Ga2B2N3As (Imm2)

Ga2B2N3As was derived from Al2B2N3As (Imm2; itself made from BN by substitution) by replacing Al by Ga.

How was it computed?
r2SCAN+rVV10: meta-GGA DFT (VASP), gave the structure
HSE06: hybrid DFT (VASP), at the r2SCAN+rVV10 geometry
rev-vdW-DF2: plane-wave DFT (VASP), relaxed for itself
RPA@r2SCAN: random-phase approximation (VASP), at the r2SCAN+rVV10 geometry

Computing times, on virtual CPUs of a shared Intel Xeon server
Method | k-points | One run
r2SCAN+rVV10 (VASP) | 9×9×9 | 4.3 min on 2 CPUs
rev-vdW-DF2 (VASP) | 9×9×9 | 2.9 min on 1 CPU
r2SCAN (VASP) | 9×9×9 | 6.2 min on 1 CPU
HSE06 (VASP) | 5×5×5 | 6.2 min on 16 CPUs
RPA@r2SCAN (VASP) | n/a | 70 min on 16 CPUs
One run is the wall time to compute the 8-atom cell from scratch, at fixed geometry with those k-points, plus any analysis of its bands, orbitals and charges, which differs between methods. The RPA's time for a cell covers about twenty starts of its program, on the primitive cell and several k-meshes, which count as one run.

A machine-learned potential finds that this structure, once disturbed, distorts and gains at least 245 meV per atom. The RPA's numerical error is about 5 meV per atom in a crystal with a clear gap and 15 in one without, or at times three times that, so it doesn't resolve smaller differences.

Where are the atoms?
Orthorhombic, Imm2 (No. 44), with a = 3.071 Å, b = 11.728 Å, c = 5.311 Å
B 2b (0, 1/2, 0.193), 2a (0, 0, 0.083)
N 2a (0, 0, 0.815), 4d (0, 0.2916, 0.197)
Ga 4d (0, 0.2564, 0.857)
As 2b (1/2, 0, 0.302)

Ga has 3 N at 1.84 to 1.86 Å.

What does the calculation predict?
Property | Method and value
Band gap (eV) | r2SCAN+rVV10 gives 2.09, HSE06 gives 2.56, rev-vdW-DF2 gives 1.85
Formation energy (eV/atom) | r2SCAN+rVV10 gives −0.096, rev-vdW-DF2 gives −0.022, RPA@r2SCAN gives −0.005
Volume per atom (Å³) | r2SCAN+rVV10 gives 11.96, rev-vdW-DF2 gives 11.86
Harmonic-mean electron mass (m_e) | rev-vdW-DF2 gives 0.936
Harmonic-mean hole mass (m_e) | r2SCAN+rVV10 gives 0.59

In r2SCAN+rVV10 the valence edge is mainly As p and N p. HLE16 in the program VASP disagrees on the harmonic-mean electron mass, giving 0.638 m_e.